Relaxed structures: Hf2Mn3Ga

Hydrostatic pressure was applied to Hf2Mn3Ga. The atoms and the lattice relaxed at each pressure.

Hf2Mn3Ga (R-3m), relaxed in r2SCAN-L (VASP):
{"group": "R-3m", "cell": {"a": 4.896, "c": 12.49}, "sites": [["Ga", "3a", 0, 0, 0], ["Hf", "6c", 0, 0, 0.3805], ["Mn", "9d", 0, 0.5, 0.5]]}

Hf2Mn3Ga (R-3m), at 5 GPa, relaxed in r2SCAN (VASP):
{"group": "R-3m", "cell": {"a": 4.837, "c": 12.375}, "sites": [["Ga", "3a", 0, 0, 0], ["Hf", "6c", 0, 0, 0.3809], ["Mn", "9d", 0, 0.5, 0.5]]}

Hf2Mn3Ga (R-3m), at 5 GPa, relaxed in PBEsol (GPAW):
{"group": "R-3m", "cell": {"a": 4.833, "c": 12.319}, "sites": [["Ga", "3a", 0, 0, 0], ["Hf", "6c", 0, 0, 0.38], ["Mn", "9d", 0, 0.5, 0.5]]}

Hf2Mn3Ga (R-3m), at 5 GPa, relaxed in r2SCAN-L (VASP):
{"group": "R-3m", "cell": {"a": 4.859, "c": 12.374}, "sites": [["Ga", "3a", 0, 0, 0], ["Hf", "6c", 0, 0, 0.3802], ["Mn", "9d", 0, 0.5, 0.5]]}

Hf2Mn3Ga (R-3m), at 10 GPa, relaxed in r2SCAN (VASP):
{"group": "R-3m", "cell": {"a": 4.804, "c": 12.273}, "sites": [["Ga", "3a", 0, 0, 0], ["Hf", "6c", 0, 0, 0.3806], ["Mn", "9d", 0, 0.5, 0.5]]}

Hf2Mn3Ga (R-3m), at 10 GPa, relaxed in PBEsol (GPAW):
{"group": "R-3m", "cell": {"a": 4.801, "c": 12.218}, "sites": [["Ga", "3a", 0, 0, 0], ["Hf", "6c", 0, 0, 0.3798], ["Mn", "9d", 0, 0.5, 0.5]]}

Hf2Mn3Ga (R-3m), at 10 GPa, relaxed in r2SCAN-L (VASP):
{"group": "R-3m", "cell": {"a": 4.824, "c": 12.273}, "sites": [["Ga", "3a", 0, 0, 0], ["Hf", "6c", 0, 0, 0.38], ["Mn", "9d", 0, 0.5, 0.5]]}

Hf2Mn3Ga (R-3m), at 20 GPa, relaxed in r2SCAN (VASP):
{"group": "R-3m", "cell": {"a": 4.746, "c": 12.095}, "sites": [["Ga", "3a", 0, 0, 0], ["Hf", "6c", 0, 0, 0.3801], ["Mn", "9d", 0, 0.5, 0.5]]}

Hf2Mn3Ga (R-3m), at 20 GPa, relaxed in PBEsol (GPAW):
{"group": "R-3m", "cell": {"a": 4.743, "c": 12.045}, "sites": [["Ga", "3a", 0, 0, 0], ["Hf", "6c", 0, 0, 0.3794], ["Mn", "9d", 0, 0.5, 0.5]]}

Hf2Mn3Ga (R-3m), at 20 GPa, relaxed in r2SCAN-L (VASP):
{"group": "R-3m", "cell": {"a": 4.762, "c": 12.099}, "sites": [["Ga", "3a", 0, 0, 0], ["Hf", "6c", 0, 0, 0.3796], ["Mn", "9d", 0, 0.5, 0.5]]}
